Relaxed structures: Sc4C2SbAs

Biaxial strain was applied to Sc4C2SbAs in the (11-20) plane. Positive strain is tensile. Indices refer to the conventional cell of the ordered crystal (P-6m2). The atoms and the rest of the lattice relaxed, so that the only stress is the imposed one.

Sc4C2SbAs (P-6m2), relaxed in PBEsol (VASP):
{"group": "P-6m2", "cell": {"a": 3.365, "c": 13.631}, "sites": [["As", "1b", 0, 0, 0.5], ["C", "2h", "1/3", "2/3", 0.2601], ["Sb", "1e", "2/3", "1/3", 0], ["Sc", "2g", 0, 0, 0.1746], ["Sc", "2i", "2/3", "1/3", 0.3518]]}

Sc4C2SbAs (P-6m2), relaxed in vdW-DF3-opt2 (Quantum ESPRESSO):
{"group": "P-6m2", "cell": {"a": 3.387, "c": 13.609}, "sites": [["As", "1b", 0, 0, 0.5], ["C", "2h", "1/3", "2/3", 0.2601], ["Sb", "1e", "2/3", "1/3", 0], ["Sc", "2g", 0, 0, 0.1746], ["Sc", "2i", "2/3", "1/3", 0.3522]]}

Sc4C2SbAs (P-6m2), -1% biaxial strain in the (11-20) plane, relaxed in r2SCAN (VASP):
{"group": "Amm2", "cell": {"a": 13.453, "b": 3.462, "c": 5.878}, "sites": [["As", "2b", 0.5, 0, 0.3376], ["C", "4c", 0.2609, 0, 0.6673], ["Sb", "2a", 0, 0, 0.9972], ["Sc", "4c", 0.1757, 0, 0.3332], ["Sc", "4c", 0.3557, 0, 0.9987]]}

Sc4C2SbAs (P-6m2), -1% biaxial strain in the (11-20) plane, relaxed in PBEsol (VASP):
{"group": "Amm2", "cell": {"a": 13.495, "b": 3.395, "c": 5.77}, "sites": [["As", "2b", 0.5, 0, 0.338], ["C", "4c", 0.26, 0, 0.667], ["Sb", "2a", 0, 0, 0.9967], ["Sc", "4c", 0.1742, 0, 0.3327], ["Sc", "4c", 0.3523, 0, 0.9996]]}

Sc4C2SbAs (P-6m2), -0.5% biaxial strain in the (11-20) plane, relaxed in r2SCAN (VASP):
{"group": "Amm2", "cell": {"a": 13.521, "b": 3.446, "c": 5.908}, "sites": [["As", "2b", 0.5, 0, 0.336], ["C", "4c", 0.261, 0, 0.6671], ["Sb", "2a", 0, 0, 0.9985], ["Sc", "4c", 0.176, 0, 0.3332], ["Sc", "4c", 0.3555, 0, 0.9991]]}

Sc4C2SbAs (P-6m2), -0.5% biaxial strain in the (11-20) plane, relaxed in PBEsol (VASP):
{"group": "Amm2", "cell": {"a": 13.563, "b": 3.379, "c": 5.799}, "sites": [["As", "2b", 0.5, 0, 0.3355], ["C", "4c", 0.2601, 0, 0.6668], ["Sb", "2a", 0, 0, 0.9985], ["Sc", "4c", 0.1744, 0, 0.3331], ["Sc", "4c", 0.352, 0, 0.9998]]}

Sc4C2SbAs (P-6m2), +0.5% biaxial strain in the (11-20) plane, relaxed in r2SCAN (VASP):
{"group": "Amm2", "cell": {"a": 13.657, "b": 3.409, "c": 5.967}, "sites": [["As", "2b", 0.5, 0, 0.67], ["C", "4c", 0.2613, 0, 0.3338], ["Sb", "2a", 0, 0, 0.9984], ["Sc", "4c", 0.1767, 0, 0.6665], ["Sc", "4c", 0.3554, 0, 0.9988]]}

Sc4C2SbAs (P-6m2), +0.5% biaxial strain in the (11-20) plane, relaxed in PBEsol (VASP):
{"group": "Amm2", "cell": {"a": 13.699, "b": 3.352, "c": 5.858}, "sites": [["As", "2b", 0.5, 0, 0.6687], ["C", "4c", 0.2602, 0, 0.3335], ["Sb", "2a", 0, 0, 0.9987], ["Sc", "4c", 0.1749, 0, 0.6664], ["Sc", "4c", 0.3516, 0, 0.9997]]}

Sc4C2SbAs (P-6m2), +1% biaxial strain in the (11-20) plane, relaxed in r2SCAN (VASP):
{"group": "Amm2", "cell": {"a": 13.725, "b": 3.396, "c": 5.997}, "sites": [["As", "2b", 0.5, 0, 0.6727], ["C", "4c", 0.2614, 0, 0.3342], ["Sb", "2a", 0, 0, 0.9974], ["Sc", "4c", 0.1771, 0, 0.6665], ["Sc", "4c", 0.3554, 0, 0.9977]]}

Sc4C2SbAs (P-6m2), +1% biaxial strain in the (11-20) plane, relaxed in PBEsol (VASP):
{"group": "Amm2", "cell": {"a": 13.767, "b": 3.341, "c": 5.887}, "sites": [["As", "2b", 0.5, 0, 0.6706], ["C", "4c", 0.2603, 0, 0.3336], ["Sb", "2a", 0, 0, 0.9975], ["Sc", "4c", 0.1753, 0, 0.6662], ["Sc", "4c", 0.3514, 0, 0.9994]]}

Sc4C2SbAs (P-6m2), +1% biaxial strain in the (11-20) plane, relaxed in vdW-DF3-opt2 (Quantum ESPRESSO):
{"group": "Amm2", "cell": {"a": 13.745, "b": 3.362, "c": 5.926}, "sites": [["As", "2b", 0.5, 0, 0.6714], ["C", "4c", 0.2603, 0, 0.3337], ["Sb", "2a", 0, 0, 0.9974], ["Sc", "4c", 0.1752, 0, 0.6662], ["Sc", "4c", 0.3519, 0, 0.999]]}

Sc4C2SbAs (P-6m2), +1% biaxial strain in the (11-20) plane, other dimensions held, relaxed in r2SCAN (VASP):
{"group": "Amm2", "cell": {"a": 13.725, "b": 3.428, "c": 5.997}, "sites": [["As", "2b", 0.5, 0, 0.6702], ["C", "4c", 0.2617, 0, 0.3339], ["Sb", "2a", 0, 0, 0.9987], ["Sc", "4c", 0.1775, 0, 0.6666], ["Sc", "4c", 0.3558, 0, 0.9985]]}

Sc4C2SbAs (P-6m2), +1% biaxial strain in the (11-20) plane, other dimensions held, relaxed in PBEsol (VASP):
{"group": "Amm2", "cell": {"a": 13.767, "b": 3.365, "c": 5.887}, "sites": [["As", "2b", 0.5, 0, 0.669], ["C", "4c", 0.2604, 0, 0.3335], ["Sb", "2a", 0, 0, 0.9985], ["Sc", "4c", 0.1755, 0, 0.6664], ["Sc", "4c", 0.3516, 0, 0.9996]]}
